Relaxed structures: Y4ScAs5

Films of Y4ScAs5 were cut with (001) or (100) faces. Each has the bulk's composition, and bare surfaces. Indices refer to the conventional cell of the ordered crystal (I4/m). On the cubic axes of the simpler crystal in which Sc and Y aren't told apart, (001) is of the type {100} and (100) is of the type {310}. The in-plane lattice was held at the bulk's, and all atoms relaxed.

The (001) surface of Y4ScAs5 (I4/m), 8.5 Å film, relaxed in r2SCAN:
30
Lattice="9.1018 0 0 0 9.1018 0 0 0 18.6951" pbc="T T F"
As 3.658 1.894 6.403
As 7.208 3.658 6.403
As 1.894 5.444 6.403
As 5.444 7.208 6.403
As 0 0 6.477
Y 6.361 0.898 6.542
Y 0.898 2.741 6.542
Y 8.204 6.361 6.542
Y 2.741 8.204 6.542
Sc 4.551 4.551 6.667
Sc 0 0 9.348
As 6.433 0.89 9.348
Y 3.653 1.813 9.348
As 0.89 2.668 9.348
Y 7.288 3.653 9.348
As 4.551 4.551 9.348
Y 1.813 5.449 9.348
As 8.211 6.433 9.348
Y 5.449 7.288 9.348
As 2.668 8.211 9.348
Sc 4.551 4.551 12.028
As 0 0 12.218
Y 6.361 0.898 12.153
Y 0.898 2.741 12.153
Y 8.204 6.361 12.153
Y 2.741 8.204 12.153
As 3.658 1.894 12.292
As 7.208 3.658 12.292
As 1.894 5.444 12.292
As 5.444 7.208 12.292

The (001) surface of Y4ScAs5 (I4/m), 8.5 Å film, relaxed in PBEsol:
30
Lattice="8.984 0 0 0 8.984 0 0 0 18.6951" pbc="T T F"
As 3.608 1.872 6.432
As 7.112 3.608 6.432
As 1.872 5.376 6.432
As 5.376 7.112 6.432
As 0 0 6.513
Y 6.276 0.88 6.573
Y 0.88 2.708 6.573
Y 8.104 6.276 6.573
Y 2.708 8.104 6.573
Sc 4.492 4.492 6.695
Sc 0 0 9.348
As 6.353 0.881 9.348
Y 3.611 1.788 9.348
As 0.881 2.631 9.348
Y 7.196 3.611 9.348
As 4.492 4.492 9.348
Y 1.788 5.373 9.348
As 8.103 6.353 9.348
Y 5.373 7.196 9.348
As 2.631 8.103 9.348
Sc 4.492 4.492 12
Y 6.276 0.88 12.122
Y 0.88 2.708 12.122
Y 8.104 6.276 12.122
Y 2.708 8.104 12.122
As 0 0 12.182
As 3.608 1.872 12.263
As 7.112 3.608 12.263
As 1.872 5.376 12.263
As 5.376 7.112 12.263

The (100) surface of Y4ScAs5 (I4/m), 9.0 Å film, relaxed in r2SCAN:
20
Lattice="5.7697 0 0 0 9.1018 0 0 0 21.2256" pbc="T T F"
As 0 8.35 6.382
Y 2.885 8.472 6.623
As 2.885 2.016 7.403
Y 0 1.86 7.504
As 0 4.531 8.339
Sc 2.885 4.459 8.569
Y 0 7.248 9.073
As 2.885 7.192 9.144
As 0 0.89 10.17
Y 2.885 0.875 10.159
Y 0 3.676 11.067
As 2.885 3.661 11.056
As 0 6.46 12.082
Y 2.885 6.405 12.153
Sc 0 0.092 12.656
As 2.885 0.02 12.886
Y 2.885 2.691 13.722
As 0 2.535 13.823
Y 0 5.181 14.602
As 2.885 5.303 14.843

The (100) surface of Y4ScAs5 (I4/m), 9.0 Å film, relaxed in PBEsol:
20
Lattice="5.6949 0 0 0 8.984 0 0 0 21.2256" pbc="T T F"
As 0 8.211 6.445
Y 2.847 8.335 6.679
As 2.847 1.982 7.429
Y 0 1.826 7.54
As 0 4.471 8.354
Sc 2.847 4.405 8.58
Y 0 7.16 9.125
As 2.847 7.095 9.183
As 0 0.881 10.177
Y 2.847 0.866 10.163
As 2.847 3.611 11.049
Y 0 3.626 11.063
As 0 6.381 12.043
Y 2.847 6.316 12.1
Sc 0 0.087 12.646
As 2.847 0.021 12.872
Y 2.847 2.666 13.686
As 0 2.51 13.796
Y 0 5.141 14.547
As 2.847 5.265 14.78
